Computed properties of TlH3F4 (R-3c)

This crystal was derived from KH3F4 (R-3c) by replacing K by Tl. Relaxed with PBE (Quantum ESPRESSO) in place of PBE (VASP), this cell has proportions that differ by 9%, so its geometry is uncertain.

We optimised the atoms and lattice with plane-wave PBE in VASP, keeping the symmetry. We then ran the hybrid HSE06@PBE (GPAW) on the result. For comparison we relaxed it with the machine-learned potential SevenNet-0.

Computing times, on virtual CPUs of a shared server
Method | k-points | One run
PBE (VASP) | 5×5×5 | not given
r2SCAN (GPAW) | 5×5×5 | 5.8 min on 2 CPUs
HSE06@PBE (GPAW) | 3×3×3 | 2.1 min on 4 CPUs
SevenNet-0 | n/a | under 1 s on 1 CPU
One run is the wall time to compute the 16-atom cell from scratch, at fixed geometry with those k-points, plus any analysis of its bands, orbitals and charges, which differs between methods.

The HSE06@PBE k-mesh misses a band edge, which was reached by a step of 0.32 eV along the PBE bands. Spin-orbit coupling is left out of the properties listed below, though the crystal holds Tl.

data_TlH3F4
_symmetry_space_group_name_H-M 'R-3c'
_symmetry_Int_Tables_number 167
_cell_length_a 7.704
_cell_length_b 7.704
_cell_length_c 13.526
_cell_angle_alpha 90
_cell_angle_beta 90
_cell_angle_gamma 120
loop_
_atom_site_label
_atom_site_fract_x
_atom_site_fract_y
_atom_site_fract_z
H1 0 0.1819 0.75
F1 0 0.6877 0.25
F2 0 0 0.25
Tl1 0 0 0

At 0 K, SevenNet-0 finds no imaginary vibration at the zone centre.

Property | Method and value
Band gap (eV) | PBE gives 5.18, HSE06@PBE gives 6.37
Formation energy (eV/atom) | PBE gives −1.699, SevenNet-0 gives −1.695
Volume per atom (Å³) | PBE gives 14.48, SevenNet-0 gives 14.08
Bulk modulus (GPa) | SevenNet-0 gives 13
Harmonic-mean electron mass (m_e) | PBE gives 0.760
Harmonic-mean hole mass (m_e) | PBE gives 1.92

In PBE the gap is indirect; the valence edge is mainly Tl s and F p; the conduction edge is mainly Tl p. In Quantum ESPRESSO, PBE gives a volume per atom of 15.22 Å³. Local-orbital optB88-vdW in the program SIESTA disagrees on the volume per atom, giving 12.80 Å³. PBE in the program GPAW has no result, as its relaxation didn't settle in 14 steps.